Computed properties of Re2RuB2 (P4/mbm)

This crystal was derived from Re2FeB2 (P4/mbm; itself made from W2MnB2 by substitution) by replacing Fe by Ru.

How was it computed?
VASP relaxed the cell in r2SCAN, with PBE PAW potentials (B, Ru_pv, Re), a 520 eV cutoff, Gaussian smearing of 0.1 eV. That geometry also served for LDA (VASP). A copy was also relaxed with PBEsol (Quantum ESPRESSO).

Computing times, on virtual CPUs of a shared Intel Xeon server
Method | k-points | One run
r2SCAN (VASP) | 6×6×9 | not given
PBEsol (Quantum ESPRESSO) | 6×6×9 | 2.3 min on 4 CPUs
LDA (VASP) | 6×6×9 | not given
r2SCAN+rVV10 (VASP) | 6×6×9 | not given
One run is the wall time to compute the 10-atom cell from scratch, at fixed geometry with those k-points, plus any analysis of its bands, orbitals and charges, which differs between methods.

The density of states is a broadened average over interpolated bands, and can be 20% or more from the value at the Fermi level itself.

Where are the atoms?
data_Re2RuB2
_symmetry_space_group_name_H-M 'P4/mbm'
_symmetry_Int_Tables_number 127
_cell_length_a 5.455
_cell_length_b 5.455
_cell_length_c 3.633
_cell_angle_alpha 90
_cell_angle_beta 90
_cell_angle_gamma 90
loop_
_atom_site_label
_atom_site_fract_x
_atom_site_fract_y
_atom_site_fract_z
B1 0.1178 0.3822 0
Ru1 0 0 0
Re1 0.3287 0.1713 0.5

What does the calculation predict?
Property | r2SCAN | PBEsol | LDA
Formation energy (eV/atom) | −0.107 | −0.148 | n/a
Volume per atom (Å³) | 10.81 | 10.67 | n/a
Density of states at E_F (states/eV per atom) | 0.56 | 0.62 | 0.63

It has no band gap in r2SCAN, and the states at the Fermi level are mainly Re d and Ru d. The machine-learned potential SevenNet-0 has no result, as it relaxes the crystal to another structure.